Relaxed structures: NiCuSn2

In NiCuSn2, every Cu atom was replaced by Pd, Ag or Au. Each began in the structure of NiCuSn2, and the atoms and the lattice relaxed within its symmetry.

NiCuSn2 (P21/m), relaxed in r2SCAN:
{"group": "P2_1/m", "cell": {"a": 5.068, "b": 4.018, "c": 7.158, "beta": 110.53}, "sites": [["Cu", "2e", 0.3877, 0.25, 0.2154], ["Ni", "2e", 0.149, 0.75, 0.2925], ["Sn", "2e", 0.1903, 0.75, 0.9243], ["Sn", "2e", 0.271, 0.25, 0.5656]]}

NiCuSn2 (P21/m), relaxed in HSE06:
{"group": "P2_1/m", "cell": {"a": 5.1, "b": 4.048, "c": 7.08, "beta": 110.46}, "sites": [["Cu", "2e", 0.1764, 0.75, 0.7841], ["Ni", "2e", 0.1434, 0.75, 0.2946], ["Sn", "2e", 0.2636, 0.25, 0.0776], ["Sn", "2e", 0.298, 0.25, 0.565]]}

NiPdSn2 (P21/m), relaxed in PBEsol:
{"group": "P2_1/m", "cell": {"a": 5.256, "b": 4.1, "c": 6.823, "beta": 109.26}, "sites": [["Ni", "2e", 0.1699, 0.75, 0.3007], ["Pd", "2e", 0.1673, 0.75, 0.7829], ["Sn", "2e", 0.2754, 0.25, 0.0734], ["Sn", "2e", 0.2997, 0.25, 0.5696]]}

NiPdSn2 (P21/m), relaxed in r2SCAN:
{"group": "P2_1/m", "cell": {"a": 5.286, "b": 4.114, "c": 6.896, "beta": 109.56}, "sites": [["Ni", "2e", 0.1704, 0.75, 0.3003], ["Pd", "2e", 0.17, 0.75, 0.7828], ["Sn", "2e", 0.2721, 0.25, 0.0737], ["Sn", "2e", 0.2999, 0.25, 0.5689]]}

NiPdSn2 (P21/m), relaxed in HSE06:
{"group": "P2_1/m", "cell": {"a": 5.325, "b": 4.105, "c": 6.778, "beta": 108.84}, "sites": [["Ni", "2e", 0.1787, 0.75, 0.3008], ["Pd", "2e", 0.1668, 0.75, 0.7853], ["Sn", "2e", 0.2802, 0.25, 0.0758], ["Sn", "2e", 0.2982, 0.25, 0.5686]]}

NiAgSn2 (P21/m), relaxed in HSE06:
{"group": "P2_1/m", "cell": {"a": 5.642, "b": 4.03, "c": 7.198, "beta": 110.23}, "sites": [["Ag", "2e", 0.4231, 0.25, 0.2293], ["Ni", "2e", 0.13, 0.75, 0.2877], ["Sn", "2e", 0.1585, 0.75, 0.9159], ["Sn", "2e", 0.2295, 0.25, 0.5579]]}

NiAuSn2 (P21/m), relaxed in r2SCAN:
{"group": "P2_1/m", "cell": {"a": 5.94, "b": 3.605, "c": 7.408, "beta": 105.93}, "sites": [["Au", "2e", 0.4308, 0.25, 0.2381], ["Ni", "2e", 0.099, 0.75, 0.2671], ["Sn", "2e", 0.1917, 0.75, 0.9285], ["Sn", "2e", 0.2285, 0.25, 0.5486]]}

NiAuSn2 (P21/m), relaxed in HSE06:
{"group": "P2_1/m", "cell": {"a": 5.991, "b": 3.549, "c": 7.413, "beta": 105.95}, "sites": [["Au", "2e", 0.4275, 0.25, 0.2379], ["Ni", "2e", 0.0958, 0.75, 0.2662], ["Sn", "2e", 0.1938, 0.75, 0.9269], ["Sn", "2e", 0.2285, 0.25, 0.549]]}

NiAgSn2 (P21/m), held on the lattice of NiCuSn2, relaxed in PBEsol:
{"group": "P2_1/m", "cell": {"a": 5.072, "b": 3.987, "c": 7.091, "beta": 110.64}, "sites": [["Ag", "2e", 0.1902, 0.75, 0.7802], ["Ni", "2e", 0.1522, 0.75, 0.3001], ["Sn", "2e", 0.252, 0.25, 0.0765], ["Sn", "2e", 0.3116, 0.25, 0.561]]}

NiAgSn2 (P21/m), held on the lattice of NiCuSn2, relaxed in r2SCAN:
{"group": "P2_1/m", "cell": {"a": 5.069, "b": 4.017, "c": 7.158, "beta": 110.53}, "sites": [["Ag", "2e", 0.4167, 0.25, 0.2193], ["Ni", "2e", 0.152, 0.75, 0.3005], ["Sn", "2e", 0.1667, 0.75, 0.9229], ["Sn", "2e", 0.2469, 0.25, 0.559]]}

NiAgSn2 (P21/m), held on the lattice of NiCuSn2, relaxed in HSE06:
{"group": "P2_1/m", "cell": {"a": 5.102, "b": 4.045, "c": 7.078, "beta": 110.46}, "sites": [["Ag", "2e", 0.1966, 0.75, 0.7806], ["Ni", "2e", 0.1493, 0.75, 0.3028], ["Sn", "2e", 0.2453, 0.25, 0.0787], ["Sn", "2e", 0.3143, 0.25, 0.5593]]}
